Relaxed structures from a DFT study of interstitial B in AlAs (F-43m)

They can include metastable forms and reference structures, such as a clean host or a free molecule. Learned potentials proposed many of the starting structures, and made any amorphous part.

A periodic cell (Al27As27B, charge +2, net moment 1 μB), relaxed in DD-RSH-CAM:
55
Lattice="-8.5181 0 8.5181 0 8.5181 8.5181 -8.5181 8.5181 0" pbc="T T T"
Al -5.681 2.853 2.831
Al -2.852 5.674 2.838
Al -5.737 8.5 2.842
Al -8.542 11.314 2.845
As -4.284 4.271 4.263
As -7.14 7.074 4.253
As -9.976 9.923 4.259
Al -8.461 8.586 5.631
Al -2.853 2.85 5.658
Al -5.695 5.689 5.67
Al -2.857 8.504 5.708
Al -8.539 14.179 5.705
As -7.057 10.003 7.031
As -7.102 4.247 7.079
As -4.278 7.083 7.108
As -12.805 9.959 7.071
As -9.969 12.764 7.105
As -9.84 7.196 7.171
Al -5.658 8.59 8.434
Al -5.721 2.812 8.52
Al -8.565 5.523 8.531
Al -2.849 5.676 8.519
Al -11.537 8.483 8.526
Al -0.025 8.502 8.525
Al -2.859 11.322 8.524
Al -8.477 11.375 8.454
Al -5.725 14.183 8.524
B -9.249 7.792 9.22
As -7.218 7.212 9.807
As -9.86 9.816 9.845
As -15.646 9.926 9.937
As -4.287 9.931 9.943
As -12.81 12.766 9.916
As -7.126 12.762 9.942
As -9.963 15.608 9.936
As -9.979 4.214 9.967
As -12.839 7.062 9.973
Al -2.853 8.51 11.336
Al -8.548 14.188 11.337
Al -11.427 11.352 11.396
Al -14.22 14.145 11.397
Al -8.54 8.502 11.523
As -9.98 7.065 12.818
As -12.784 9.891 12.759
As -7.084 9.968 12.799
As -15.666 12.775 12.764
As -9.948 12.767 12.782
As -12.805 15.64 12.778
Al -14.158 11.394 14.133
Al -8.549 11.337 14.217
Al -11.431 14.143 14.199
Al -14.236 17.018 14.221
As -9.958 9.926 15.628
As -12.796 12.769 15.649
As -15.646 15.605 15.626

A periodic cell (Al27As27B, atomic moments summing to 0.5 μB), relaxed in r2SCAN:
55
Lattice="-8.5181 0 8.5181 0 8.5181 8.5181 -8.5181 8.5181 0" pbc="T T T"
Al -8.264 8.26 0.059
B -6.489 7.703 1.345
Al -2.91 5.69 2.814
Al -8.53 11.304 2.842
Al -8.475 5.722 2.865
Al -5.666 8.546 3.146
As -4.294 4.28 4.246
As -9.935 9.91 4.265
As -7.128 7.083 4.425
Al -2.831 2.86 5.636
Al -8.523 2.807 5.72
Al -11.37 5.669 5.707
Al -5.664 5.66 5.761
Al -8.534 8.534 5.768
As -12.783 9.95 7.019
As -7.095 4.234 7.144
As -9.949 7.098 7.139
As -4.232 7.115 7.126
As -7.077 9.97 7.119
As -9.931 12.791 7.063
Al -8.517 5.673 8.542
Al -5.664 8.533 8.532
Al -11.332 8.605 8.462
Al -14.115 11.37 8.499
Al -8.506 11.391 8.508
Al -11.321 14.206 8.519
Al -5.881 14.385 8.519
As -9.955 4.255 9.947
As -7.092 7.106 9.935
As -12.809 7.241 9.865
As -9.932 9.985 9.924
As -4.24 9.965 9.93
As -12.733 12.788 9.937
As -7.113 12.813 9.935
As -15.481 9.931 9.954
As -9.913 15.606 9.953
Al -5.665 5.675 11.334
Al -8.525 8.533 11.326
Al -2.824 8.516 11.319
Al -5.689 11.378 11.314
Al -11.312 11.4 11.381
As -9.999 7.13 12.714
As -7.115 9.979 12.732
As -15.598 12.727 12.715
As -12.735 15.605 12.732
As -9.904 12.799 12.827
As -12.688 10.007 12.88
Al -8.577 5.619 14.034
Al -5.656 8.534 14.065
Al -11.275 8.54 14.283
Al -14.168 11.42 14.254
As -15.63 15.574 15.307
As -9.799 9.865 15.745
As -12.804 12.858 15.699
Al -11.334 11.348 16.99

A periodic cell (Al27As27B, atomic moments summing to 0.5 μB), relaxed in r2SCAN:
55
Lattice="-8.5181 0 8.5181 0 8.5181 8.5181 -8.5181 8.5181 0" pbc="T T T"
Al -5.683 5.865 0.201
B -7.027 7.698 0.814
Al -5.739 8.263 2.591
Al -5.669 2.873 2.829
Al -8.515 11.304 2.85
As -4.223 4.274 4.249
As -7.114 7.089 4.237
As -9.941 9.911 4.254
Al -5.678 5.687 5.644
Al -5.626 0.083 5.658
Al -8.48 8.517 5.664
Al -11.313 11.379 5.669
Al -8.495 14.205 5.745
As -7.097 4.265 7.052
As -9.893 7.086 7.055
As -4.286 7.116 7.07
As -12.696 9.948 7.102
As -7.089 9.965 7.077
As -9.925 12.797 7.133
Al -5.656 2.851 8.438
Al -8.492 5.673 8.502
Al -2.922 5.661 8.505
Al -11.225 8.534 8.496
Al -5.693 8.532 8.504
Al -0.302 8.545 8.506
Al -8.473 11.377 8.526
As -15.62 9.929 9.808
As -9.875 4.208 9.919
As -7.097 7.107 9.931
As -4.281 9.97 9.918
As -12.825 12.756 9.933
As -12.473 7.059 9.951
As -9.892 9.981 9.952
As -7.097 12.812 9.951
As -10.1 15.597 9.968
Al -8.542 14.239 11.317
Al -11.196 5.621 11.415
Al -5.704 5.673 11.357
Al -8.488 8.534 11.363
Al -2.926 8.532 11.373
Al -11.399 11.329 11.359
As -12.9 9.873 12.641
As -9.992 12.8 12.742
As -9.875 7.13 12.837
As -7.088 9.985 12.774
As -15.627 12.772 12.793
As -12.82 15.617 12.788
Al -11.442 8.544 14.115
Al -14.15 11.35 14.174
Al -8.544 11.399 14.15
Al -11.387 14.189 14.208
As -10.04 10.008 15.531
As -12.861 12.86 15.643
As -15.548 15.749 15.647
Al -11.417 11.421 17.007
